KSr2Ni8Sn3 (Pnnm)

The starting structure is that of Sr3Au8Sn3 (Pnnm), with Au replaced by Ni, and the Sr on one of its sites replaced by K.

VASP relaxed the atoms and the lattice in PBE, with PBE PAW potentials (K_sv, Ni_pv, Sr_sv, Sn_d), a 520 eV cutoff, Gaussian smearing of 0.1 eV and 3×2×7 k-points along the computed cell's own vectors. The spins are collinear and spin–orbit coupling is left out, so no moment has an orbital part. An atom's moment is the part within a sphere round it, so the atoms' moments needn't add up to the cell's.

Computing times, on virtual CPUs of a shared Intel Xeon server
Method | k-points | Work | Runs | Total CPU time
PBE (VASP) | 3×2×7 | 1 cell of 28 atoms, relaxed | 3 | 7.2 h
A total includes any relaxation, mostly from another method's geometry, and further runs for band edges, spin states, other properties or references, whose cells and meshes can differ.

The atoms moved far, or the cell changed much in shape, as it relaxed. So its bonds may not be those of the starting structure. The PBE formation energy is against the pure elements, each relaxed by the same method, and has no fitted corrections. In a test on known compounds, such values lay typically 0.05 eV per atom from measured enthalpies, and over 0.18 in one case of ten. It doesn't show whether the crystal is stable against other compounds.

Net spin moment of the 28-atom cell: PBE gives 0.03 μB
Formation energy: PBE gives −0.141 eV/atom
Volume: PBE gives 19.75 Å³ per atom

In PBE the state given has no atom with a moment of 0.1 μB or more, and no gap or one of under 0.1 eV. Its spins started with sizes of 1.5 μB on Ni. The crystal was relaxed from a start with parallel spins. No antiparallel start was tried, and one might keep its moments. The relaxation kept the symmetry of the atoms and their starting spins. Any distortions of under 0.02 Å were then averaged out.

The crystal is orthorhombic, Pnnm (No. 58), with a = 10.896 Å, b = 12.285 Å, c = 4.131 Å. These and the sites are of the conventional cell, and the computed one has 28 atoms.

Element | Site | Position | Spin moment in PBE (μB)
K | 2c | 0, 1/2, 0 | 0.00
Ni | 4g | 0.1775, 0.0178, 0 | 0.00
Ni | 4g | 0.2910, 0.4111, 0 | 0.00
Ni | 4g | 0.3009, 0.6173, 0 | 0.00
Ni | 4g | 0.2498, 0.2093, 0 | 0.00
Sr | 4g | 0.0267, 0.7829, 0 | 0.00
Sn | 4g | 0.6798, 0.1664, 0 | 0.00
Sn | 2b | 0, 0, 1/2 | 0.00